Crystal record: BaSrCa2Te8 (P422)

BaSrCa2Te8 was built from BaCaTe4 (P4/nbm) by replacing 50% of the Ba by Sr in an ordered pattern.

Method
Structure relaxed by HSE06 in the program VASP. Also run on that structure: TPSS (VASP). Relaxed separately: r2SCAN (VASP) and the machine-learned potential PET-MAD-S 1.6.

Computing times, on virtual CPUs of a shared Intel Xeon server
Method | k-points | One run
HSE06 (VASP) | 3×3×2 | 4.3 min on 16 CPUs
r2SCAN (VASP) | 4×4×3 | 4.6 min on 2 CPUs
TPSS (VASP) | 4×4×3 | 12 min on 1 CPU
MS0 (VASP) | 4×4×3 | 4.9 min on 4 CPUs
SCAN0 (VASP) | 2×2×2 | 4.9 min on 6 CPUs
PET-MAD-S 1.6 | n/a | under 1 s on 1 CPU
One run is the wall time to compute the 12-atom cell from scratch, at fixed geometry with those k-points, plus any analysis of its bands, orbitals and charges, which differs between methods. Semilocal runs correct the energies, forces and stresses of HSE06 (VASP) for a coarse k-mesh, and a single run's time leaves them out.

Spin-orbit coupling is left out of the properties listed below, though the crystal holds Te. The HSE06 k-mesh is coarse, which can put its gap about 0.05 eV off.

Structure
Tetragonal, P422 (No. 89), with a = 6.980 Å, c = 8.395 Å
Ca 1b (0, 0, 1/2), 1d (1/2, 1/2, 1/2)
Te 8p (0.134, 0.354, 0.267)
Sr 1a (0, 0, 0)
Ba 1c (1/2, 1/2, 0)

Ba has 8 Te at 3.55 Å; Sr has 8 Te at 3.47 Å; Ca has 8 Te at 3.29 to 3.37 Å.

Properties
Property | Method and value
Band gap (eV) | HSE06 gives 0.85, r2SCAN gives 0.49, TPSS gives 0.33
Formation energy (eV/atom) | HSE06 gives −1.260, r2SCAN gives −1.300, PET-MAD-S 1.6 gives −1.325
Volume per atom (Å³) | HSE06 gives 34.09, r2SCAN gives 34.46, PET-MAD-S 1.6 gives 34.26
Bulk modulus (GPa) | PET-MAD-S 1.6 gives 35
Harmonic-mean electron mass (m_e) | r2SCAN gives 0.434
Harmonic-mean hole mass (m_e) | r2SCAN gives 0.35

In HSE06 the valence edge is mainly Te p. SCAN0 typically makes a semiconductor's gap 0.7 eV too wide. The hybrid SCAN0 in the program VASP disagrees on the band gap, giving 1.74 eV. PBEsol in the program GPAW disagrees on the band gap, giving 0.00 eV.

Stability
At 0 K, PET-MAD-S 1.6 finds no imaginary vibration in a supercell of 48 atoms.